Relaxed structures: PbSi6C4Ge3

In PbSi6C4Ge3, every Pb atom was replaced by Zr or Hf. Each began in the structure of PbSi6C4Ge3, and the atoms and the lattice relaxed within its symmetry.

ZrSi6C4Ge3 (R3m), unstable to distortion according to a learned potential, relaxed in PBE (VASP):
{"group": "R3m", "cell": {"a": 3.093, "c": 75.576}, "sites": [["C", "3a", 0, 0, 0.0346], ["C", "3a", 0, 0, 0.2137], ["C", "3a", 0, 0, 0.4801], ["C", "3a", 0, 0, 0.8469], ["Ge", "3a", 0, 0, 0.32], ["Ge", "3a", 0, 0, 0.5875], ["Ge", "3a", 0, 0, 0.7434], ["Si", "3a", 0, 0, 0.0098], ["Si", "3a", 0, 0, 0.1884], ["Si", "3a", 0, 0, 0.4548], ["Si", "3a", 0, 0, 0.5552], ["Si", "3a", 0, 0, 0.7102], ["Si", "3a", 0, 0, 0.8216], ["Zr", "3a", 0, 0, 0.2839]]}
